Relaxed structures: Hf3ZrS7Se

In Hf3ZrS7Se, every Zr atom was replaced by Ti, Sn or Ta. Each began in the structure of Hf3ZrS7Se, and the atoms and the lattice relaxed within its symmetry.

Hf3ZrS7Se (P3m1), relaxed in rev-vdW-DF2 (VASP):
{"group": "P3m1", "cell": {"a": 3.638, "c": 23.454}, "sites": [["Hf", "1b", "1/3", "2/3", 0.5052], ["Hf", "1b", "1/3", "2/3", 0.7516], ["Hf", "1b", "1/3", "2/3", 0.9993], ["S", "1a", 0, 0, 0.1845], ["S", "1a", 0, 0, 0.6901], ["S", "1a", 0, 0, 0.9378], ["S", "1c", "2/3", "1/3", 0.0608], ["S", "1c", "2/3", "1/3", 0.3098], ["S", "1c", "2/3", "1/3", 0.5656], ["S", "1c", "2/3", "1/3", 0.8131], ["Se", "1a", 0, 0, 0.435], ["Zr", "1b", "1/3", "2/3", 0.2471]]}

Hf3SnS7Se (P3m1), relaxed in rev-vdW-DF2 (VASP):
{"group": "P3m1", "cell": {"a": 3.646, "c": 23.528}, "sites": [["Hf", "1b", "1/3", "2/3", 0.5061], ["Hf", "1b", "1/3", "2/3", 0.7515], ["Hf", "1b", "1/3", "2/3", 0.9982], ["S", "1a", 0, 0, 0.1838], ["S", "1a", 0, 0, 0.6904], ["S", "1a", 0, 0, 0.937], ["S", "1c", "2/3", "1/3", 0.0593], ["S", "1c", "2/3", "1/3", 0.3111], ["S", "1c", "2/3", "1/3", 0.5662], ["S", "1c", "2/3", "1/3", 0.8127], ["Se", "1a", 0, 0, 0.4363], ["Sn", "1b", "1/3", "2/3", 0.2474]]}
